TiWCo5NiAl4 (Pmmm)

TiWCo5NiAl4 was built from TiRu3Al2 (Cmmm; itself made from RuAl by substitution) by making a 1 + 1 superlattice of Ti and W (010) planes ({110} on the underlying cubic axes), then replacing 83.3% of the Ru by Co in an ordered pattern, then replacing Ru by Ni.

How was it computed?
We optimised the atoms and lattice with plane-wave PBEsol in VASP, keeping the symmetry. For comparison we relaxed it with the machine-learned potential MACE-MPA-0.

Computing times, on virtual CPUs of a shared Intel Xeon server
Method | k-points | One run
PBEsol (VASP) | 11×8×3 | 2.4 min on 4 CPUs
r2SCAN (VASP) | 11×8×3 | 7 min on 4 CPUs
MACE-MPA-0 | n/a | under 1 s on 1 CPU
One run is the wall time to compute the 12-atom cell from scratch, at fixed geometry with those k-points, plus any analysis of its bands, orbitals and charges, which differs between methods.

The properties listed below are for a state with no moment on Co or Ni. The density of states is a broadened average over interpolated bands, and can be 20% or more from the value at the Fermi level itself.

Where are the atoms?
data_TiWCo5NiAl4
_symmetry_space_group_name_H-M 'Pmmm'
_symmetry_Int_Tables_number 47
_cell_length_a 2.784
_cell_length_b 4.168
_cell_length_c 12.319
_cell_angle_alpha 90
_cell_angle_beta 90
_cell_angle_gamma 90
loop_
_atom_site_label
_atom_site_fract_x
_atom_site_fract_y
_atom_site_fract_z
Al1 0 0 0.1699
Al2 0 0.5 0.3361
W1 0 0.5 0
Ti1 0 0 0.5
Co1 0.5 0 0.3375
Co2 0.5 0.5 0.1709
Ni1 0.5 0 0
Co3 0.5 0.5 0.5

What does the calculation predict?
Method | Formation energy (eV/atom) | Volume per atom (Å³) | Bulk modulus (GPa) | Density of states within 0.4 eV of E_F (states/eV per atom)
PBEsol | −0.441 | 11.91 | n/a | 0.74
MACE-MPA-0 | −0.423 | 12.25 | 199 | n/a

It has no band gap in PBEsol, and the states at the Fermi level are mainly Co d.

What is known of its stability?
At 0 K, MACE-MPA-0 finds it unstable, with imaginary vibration in a supercell of 48 atoms (down to 52i cm⁻¹).